Crystal record: PbAl2TiO6 (P-3m1)

The starting structure is that of InGaO3 (P6_3/mmc), with In replaced by equal parts of Pb and Ti and Ga replaced by Al in one ordered arrangement.

How was it computed?
Structure relaxed by PBE in the program VASP. Also run on that structure: all-electron PBEsol (FLEUR). Relaxed separately: the machine-learned potential SevenNet-l3i5.

Computing times, on virtual CPUs of a shared server
Method | k-points | One run
PBE (VASP) | 11×11×3 | not given
PBEsol (FLEUR) | 11×11×3 | 37 min on 8 CPUs
r2SCAN (GPAW) | 11×11×3 | not given
SevenNet-l3i5 | n/a | 1.1 s on 1 CPU
One run is the wall time to compute the 10-atom cell from scratch, at fixed geometry with those k-points, plus any analysis of its bands, orbitals and charges, which differs between methods.

A machine-learned potential finds that this structure, once disturbed, distorts and gains at least 106 meV per atom. The density of states is a broadened average over interpolated bands, and can be 20% or more from the value at the Fermi level itself. PBE often misses the gap of magnetic compounds like this one. The spins were started parallel, and another order may lie lower.

What does the calculation predict?
Property | PBE | SevenNet-l3i5 | PBEsol
Formation energy (eV/atom) | −2.363 | −2.356 | n/a
Spin moment per atom (μB) | 0.02 | n/a | 0.02
Volume per atom (Å³) | 11.58 | 11.68 | n/a
Bulk modulus (GPa) | n/a | 144 | n/a
Density of states at E_F (states/eV per atom) | 0.41 | n/a | 0.34

It has no band gap in PBE, and the states at the Fermi level are mainly Ti d and O p.

What is known of its stability?
At 0 K, SevenNet-l3i5 finds it unstable, with imaginary vibration in a supercell of 40 atoms (down to 74i cm⁻¹).

Where are the atoms?
{"space_group": "P-3m1 (No. 164)", "abc_angstrom": [3.355, 3.355, 11.884], "angles": [90, 90, 120], "sites": [["O", "2d", 0.3333, 0.6667, 0.4357], ["O", "2d", 0.3333, 0.6667, 0.129], ["O", "2c", 0, 0, 0.3021], ["Al", "2d", 0.3333, 0.6667, 0.276], ["Ti", "1b", 0, 0, 0.5], ["Pb", "1a", 0, 0, 0]]}